Relaxed structures: CdZn3Se2Te2

In CdZn3Se2Te2, a fraction x of the Se atoms was replaced by S. Every composition used one cell of 8 atoms with 2 of these sites, and the atoms and the lattice relaxed.

CdZn3S2Te2 (Cmm2), relaxed in PBE:
{"group": "Cmm2", "cell": {"a": 8.362, "b": 8.442, "c": 5.908}, "sites": [["Cd", "2a", 0, 0, 0.9681], ["S", "4e", 0, 0.2627, 0.7408], ["Te", "4d", 0.2407, 0.5, 0.262], ["Zn", "2b", 0, 0.5, 0.9675], ["Zn", "4c", 0.25, 0.25, 0.5293]]}
